Monoclinic Sc3SbSe3Te3 from first principles

Sc3SbSe3Te3 was derived from Bi3SbSe3Te3 (Cm; itself made from Bi2Te3 by substitution) by replacing Bi by Sc.

How was it computed?
PBEsol: plane-wave DFT (GPAW), gave the structure
SevenNet-l3i5: machine-learned potential, relaxed for itself

Computing times, on virtual CPUs of a shared server
Method | k-points | One run
PBEsol (GPAW) | 8×5×8 | 12 min on 8 CPUs
SevenNet-l3i5 | n/a | under 1 s on 1 CPU
One run is the wall time to compute the 10-atom cell from scratch, at fixed geometry with those k-points, plus any analysis of its bands, orbitals and charges, which differs between methods.

Spin-orbit coupling is left out of the properties listed below, though the crystal holds Te.

Where are the atoms?
The crystal is monoclinic (Cm). Its primitive cell in POSCAR format:
Sc3SbSe3Te3
1.0
-3.9604 0 0
0 -0.9456 6.8497
1.9802 9.9195 0.0732
Se Sb Te Sc
3 1 3 3
Direct
0.828 0.5751 0.656
0.6581 0.8903 0.3163
0.5063 0.4958 0.0127
0.3927 0.7908 0.7854
0.001 0.9993 0.002
0.3274 0.1304 0.6547
0.1768 0.3994 0.3535
0.0944 0.7001 0.1888
0.5945 0.2008 0.1889
0.9208 0.3182 0.8415

Sb has 3 Se at 2.70 to 3.23 and 3 Te at 2.83 to 3.13 Å.

What does the calculation predict?
Method | Band gap (eV) | Formation energy (eV/atom) | Volume per atom (Å³) | Bulk modulus (GPa)
PBEsol | 0.60 | −1.098 | 26.94 | n/a
SevenNet-l3i5 | n/a | −1.106 | 30.92 | 11

In PBEsol the gap is nearly direct; the valence edge is mainly Te p; the conduction edge is mainly Sc d.

What is known of its stability?
At 0 K, SevenNet-l3i5 finds no imaginary vibration in a supercell of 80 atoms.